Relaxed structures: Sc5Al3N8

In Sc5Al3N8, one N atom in 16 (next to 2 Al and 2 Sc) was replaced by C or P. All runs used one cell of 32 atoms, in which the atoms and the lattice relaxed.

Sc5Al3N8 (P-4), relaxed in HSE06:
{"group": "P-4", "cell": {"a": 4.709, "c": 9.228}, "sites": [["Al", "1d", 0.5, 0.5, 0.5], ["Al", "2g", 0, 0.5, 0.2582], ["N", "4h", 0.233, 0.2638, 0.1359], ["N", "4h", 0.2477, 0.7186, 0.3796], ["Sc", "1a", 0, 0, 0], ["Sc", "1b", 0, 0, 0.5], ["Sc", "1c", 0.5, 0.5, 0], ["Sc", "2g", 0, 0.5, 0.7413]]}

C substituting for N (next to 2 Al and 2 Sc) in Sc5Al3N8 (P-4), 1 in 16, spin-polarized, relaxed in HSE06:
32
Lattice="4.7161 4.7148 -0.0269 4.7239 -4.7226 -0.0199 -4.674 0.0107 -9.2573" pbc="T T T"
Sc 2.405 2.364 -9.277
N 1.187 -1.245 -8.063
N 3.674 1.221 -8.065
N -1.039 1.287 -8.044
N 1.154 3.484 -8.012
Al 0.109 -2.396 -6.948
Sc 2.396 0.019 -6.888
Sc -2.317 0.081 -6.904
Al 0.036 2.388 -6.885
N 1.236 -3.389 -5.769
C -1.16 -1.398 -5.772
N 3.583 -1.307 -5.772
N 1.162 1.323 -5.752
Sc 4.752 0.014 -4.661
Al 2.388 -2.338 -4.65
Sc -0.003 0.039 -4.633
Al 2.318 2.312 -4.574
N 3.394 -3.536 -3.524
N 1.333 -1.165 -3.544
N 6.022 -1.183 -3.507
N 3.402 1.138 -3.504
Sc 4.702 -2.357 -2.386
Al 2.36 -0.014 -2.392
Al 7.084 -0.001 -2.426
Sc 4.736 2.357 -2.432
N 1.244 1.091 -1.27
N 5.972 1.097 -1.288
N 3.495 3.62 -1.31
N 3.462 -1.103 -1.246
Sc 2.381 2.369 -0.054
Sc 0.012 -0.013 -0.011
Sc 4.727 0.003 -0.023

C substituting for N (next to 2 Al and 2 Sc) in Sc5Al3N8 (P-4), 1 in 16, spin-polarized, relaxed in PBEsol:
32
Lattice="4.7068 4.6988 -0.0284 4.7149 -4.7069 -0.0196 -4.6637 0.0127 -9.2452" pbc="T T T"
Sc 2.401 2.359 -9.267
N 1.194 -1.231 -8.054
N 3.665 1.218 -8.061
N -1.042 1.28 -8.037
N 1.153 3.473 -8.009
Al 0.114 -2.383 -6.942
Sc 2.394 0.027 -6.883
Sc -2.31 0.073 -6.901
Al 0.032 2.383 -6.88
N 1.24 -3.384 -5.764
C -1.164 -1.398 -5.771
N 3.576 -1.291 -5.767
N 1.156 1.315 -5.745
Sc 4.745 0.019 -4.656
Al 2.387 -2.328 -4.644
Sc -0.009 0.028 -4.634
Al 2.313 2.306 -4.568
N 3.395 -3.525 -3.52
N 1.325 -1.162 -3.538
N 6.002 -1.178 -3.501
N 3.403 1.135 -3.497
Sc 4.695 -2.352 -2.379
Al 2.356 -0.015 -2.385
Al 7.07 0.001 -2.421
Sc 4.727 2.351 -2.424
N 1.24 1.092 -1.264
N 5.958 1.099 -1.283
N 3.491 3.605 -1.305
N 3.46 -1.104 -1.24
Sc 2.377 2.362 -0.053
Sc 0.013 -0.012 -0.01
Sc 4.719 0.004 -0.023

C substituting for N (next to 2 Al and 2 Sc) in Sc5Al3N8 (P-4), 1 in 16, spin-polarized, relaxed in r2SCAN:
32
Lattice="4.7225 4.7181 -0.027 4.7303 -4.7259 -0.02 -4.6802 0.0108 -9.2686" pbc="T T T"
Sc 2.408 2.366 -9.29
N 1.187 -1.247 -8.069
N 3.682 1.226 -8.073
N -1.039 1.289 -8.05
N 1.152 3.482 -8.02
Al 0.11 -2.396 -6.955
Sc 2.4 0.021 -6.896
Sc -2.319 0.076 -6.911
Al 0.034 2.39 -6.893
N 1.239 -3.387 -5.776
C -1.162 -1.404 -5.779
N 3.588 -1.311 -5.778
N 1.162 1.33 -5.758
Al 2.392 -2.34 -4.655
Sc 4.758 0.016 -4.667
Sc -0.005 0.035 -4.641
Al 2.321 2.315 -4.581
N 3.395 -3.54 -3.53
N 1.34 -1.167 -3.548
N 6.034 -1.183 -3.513
N 3.402 1.14 -3.508
Sc 4.71 -2.36 -2.39
Al 2.364 -0.014 -2.396
Al 7.093 0 -2.43
Sc 4.742 2.36 -2.435
N 3.465 -1.102 -1.251
N 1.249 1.089 -1.274
N 5.982 1.095 -1.292
N 3.497 3.625 -1.314
Sc 2.384 2.37 -0.053
Sc 0.012 -0.013 -0.011
Sc 4.734 0.003 -0.023

P substituting for N (next to 2 Al and 2 Sc) in Sc5Al3N8 (P-4), 1 in 16, relaxed in HSE06:
32
Lattice="4.797 4.8152 -0.026 4.8043 -4.8225 -0.0372 -4.7375 -0.0074 -9.1477" pbc="T T T"
Sc 0.081 0.008 -9.157
Sc 2.435 2.382 -9.135
N 1.279 -1.329 -8.053
N 3.761 1.161 -8.009
N -1.035 1.348 -8.017
N 1.125 3.542 -7.97
Al 0.217 -2.543 -7.014
Sc -2.468 0.193 -7.006
Sc 2.44 -0.037 -6.813
Al 0.04 2.418 -6.818
N 1.266 -3.487 -5.715
N 3.651 -1.366 -5.723
P -1.122 -1.311 -5.673
N 1.204 1.34 -5.689
Al 2.444 -2.409 -4.596
Sc 4.833 -0.024 -4.636
Al 2.272 2.29 -4.396
Sc 0.178 0.199 -4.324
N 1.441 -1.224 -3.452
N 3.441 -3.557 -3.422
N 6.065 -1.224 -3.426
N 3.455 1.095 -3.448
Sc 4.84 2.38 -2.466
Al 7.193 0.009 -2.422
Sc 4.724 -2.359 -2.281
Al 2.436 -0.055 -2.314
N 3.573 3.675 -1.404
N 1.246 1.099 -1.298
N 6.071 1.111 -1.278
N 3.501 -1.114 -1.134
Sc 2.454 2.427 -0.16
Sc 4.771 4.763 -0.114

P substituting for N (next to 2 Al and 2 Sc) in Sc5Al3N8 (P-4), 1 in 16, relaxed in PBEsol:
32
Lattice="4.7911 4.8101 -0.026 4.801 -4.82 -0.0362 -4.7336 -0.0052 -9.0971" pbc="T T T"
Sc 0.081 0.01 -9.103
Sc 2.429 2.379 -9.08
N 1.286 -1.323 -8.013
N 3.749 1.153 -7.965
N -1.039 1.349 -7.98
N 1.124 3.543 -7.929
Al 0.221 -2.545 -6.984
Sc -2.47 0.197 -6.981
Sc 2.436 -0.037 -6.777
Al 0.038 2.417 -6.782
N 1.266 -3.49 -5.68
N 3.647 -1.36 -5.692
N 1.202 1.332 -5.663
P -1.122 -1.298 -5.646
Al 2.443 -2.406 -4.571
Sc 4.829 -0.025 -4.61
Al 2.266 2.285 -4.366
Sc 0.18 0.201 -4.292
N 3.444 -3.551 -3.398
N 1.435 -1.225 -3.433
N 6.052 -1.223 -3.402
N 3.46 1.091 -3.431
Al 7.185 0.011 -2.406
Sc 4.837 2.376 -2.45
Sc 4.721 -2.359 -2.259
Al 2.435 -0.058 -2.296
N 3.573 3.667 -1.401
N 1.242 1.1 -1.289
N 6.06 1.115 -1.266
N 3.5 -1.119 -1.115
Sc 2.451 2.424 -0.163
Sc 4.764 4.757 -0.115

P substituting for N (next to 2 Al and 2 Sc) in Sc5Al3N8 (P-4), 1 in 16, relaxed in r2SCAN:
32
Lattice="4.8026 4.8192 -0.0267 4.8108 -4.8275 -0.0377 -4.7424 -0.0068 -9.1591" pbc="T T T"
Sc 0.083 0.007 -9.168
Sc 2.439 2.383 -9.148
N 1.282 -1.334 -8.061
N 3.77 1.164 -8.015
N -1.032 1.351 -8.026
N 1.125 3.54 -7.979
Al 0.219 -2.545 -7.021
Sc -2.472 0.195 -7.017
Sc 2.444 -0.037 -6.821
Al 0.041 2.42 -6.827
N 1.268 -3.485 -5.72
N 3.656 -1.372 -5.73
P -1.123 -1.307 -5.682
N 1.206 1.347 -5.697
Al 2.448 -2.411 -4.601
Sc 4.839 -0.023 -4.642
Al 2.275 2.294 -4.406
Sc 0.179 0.2 -4.328
N 1.448 -1.227 -3.457
N 3.453 1.097 -3.456
N 3.441 -3.562 -3.427
N 6.077 -1.225 -3.432
Sc 4.846 2.382 -2.47
Al 7.201 0.009 -2.426
Sc 4.732 -2.364 -2.285
Al 2.439 -0.056 -2.318
N 3.575 3.681 -1.409
N 1.251 1.095 -1.301
N 6.079 1.108 -1.283
N 3.504 -1.113 -1.138
Sc 2.457 2.427 -0.16
Sc 4.777 4.766 -0.113
